Relaxed structures: MnZn3

One point defect at a time was put into MnZn3: Mn vacancy; Zn vacancy (site 2 of 2). The perfect cell has 32 atoms. Its lattice was held, and the atoms relaxed.

A neutral Mn vacancy in MnZn3 (P4/mmm), 32-atom cell, spin-polarized, relaxed in PBE (VASP):
{"group": "I4/mmm", "cell": {"a": 7.792, "c": 14.684}, "sites": [["Mn", "2b", 0, 0, 0.5], ["Mn", "4c", 0, 0.5, 0], ["Mn", "4d", 0, 0.5, 0.25], ["Mn", "4e", 0, 0, 0.2494], ["Zn", "8f", 0.25, 0.25, 0.25], ["Zn", "8h", 0.248, 0.248, 0.5], ["Zn", "16n", 0, 0.2453, 0.1221], ["Zn", "16n", 0, 0.2501, 0.3751]]}

A neutral Zn vacancy (site 2 of 2) in MnZn3 (P4/mmm), 32-atom cell, spin-polarized, relaxed in PBE (VASP):
{"group": "I4/mmm", "cell": {"a": 7.792, "c": 14.684}, "sites": [["Mn", "8f", 0.25, 0.25, 0.25], ["Mn", "8h", 0.2427, 0.2427, 0], ["Zn", "2a", 0, 0, 0], ["Zn", "4c", 0, 0.5, 0], ["Zn", "4d", 0, 0.5, 0.25], ["Zn", "4e", 0, 0, 0.2532], ["Zn", "16n", 0, 0.2432, 0.381], ["Zn", "16n", 0, 0.25, 0.1268]]}
